Relaxed structures: VRh

Biaxial strain was applied to VRh in the (001) plane. Positive strain is tensile. The atoms and the rest of the lattice relaxed, so that the only stress is the imposed one.

VRh (Cmmm), -1% biaxial strain in the (001) plane, relaxed in r2SCAN (VASP):
{"group": "Cmmm", "cell": {"a": 5.681, "b": 6.634, "c": 2.817}, "sites": [["Rh", "4j", 0, 0.2836, 0.5], ["V", "4g", 0.2042, 0, 0]]}

VRh (Cmmm), -1% biaxial strain in the (001) plane, relaxed in PBEsol (VASP):
{"group": "Cmmm", "cell": {"a": 5.714, "b": 6.55, "c": 2.779}, "sites": [["Rh", "4j", 0, 0.2854, 0.5], ["V", "4g", 0.2042, 0, 0]]}

VRh (Cmmm), -2% biaxial strain in the (001) plane, relaxed in r2SCAN (VASP):
{"group": "Cmmm", "cell": {"a": 5.623, "b": 6.567, "c": 2.842}, "sites": [["Rh", "4j", 0, 0.283, 0.5], ["V", "4g", 0.2047, 0, 0]]}

VRh (Cmmm), -2% biaxial strain in the (001) plane, relaxed in PBEsol (VASP):
{"group": "Cmmm", "cell": {"a": 5.656, "b": 6.484, "c": 2.804}, "sites": [["Rh", "4j", 0, 0.2847, 0.5], ["V", "4g", 0.2044, 0, 0]]}

VRh (Cmmm), -3% biaxial strain in the (001) plane, relaxed in r2SCAN (VASP):
{"group": "Cmmm", "cell": {"a": 5.566, "b": 6.5, "c": 2.872}, "sites": [["Rh", "4j", 0, 0.2823, 0.5], ["V", "4g", 0.2053, 0, 0]]}

VRh (Cmmm), -3% biaxial strain in the (001) plane, relaxed in PBEsol (VASP):
{"group": "Cmmm", "cell": {"a": 5.598, "b": 6.418, "c": 2.835}, "sites": [["Rh", "4j", 0, 0.2839, 0.5], ["V", "4g", 0.2047, 0, 0]]}

VRh (Cmmm), -3% biaxial strain in the (001) plane, other dimensions held, relaxed in r2SCAN (VASP):
{"group": "Cmmm", "cell": {"a": 5.566, "b": 6.5, "c": 2.794}, "sites": [["Rh", "4j", 0, 0.2833, 0.5], ["V", "4g", 0.2052, 0, 0]]}

VRh (Cmmm), -3% biaxial strain in the (001) plane, other dimensions held, relaxed in PBEsol (VASP):
{"group": "Cmmm", "cell": {"a": 5.598, "b": 6.418, "c": 2.757}, "sites": [["Rh", "4j", 0, 0.285, 0.5], ["V", "4g", 0.2047, 0, 0]]}
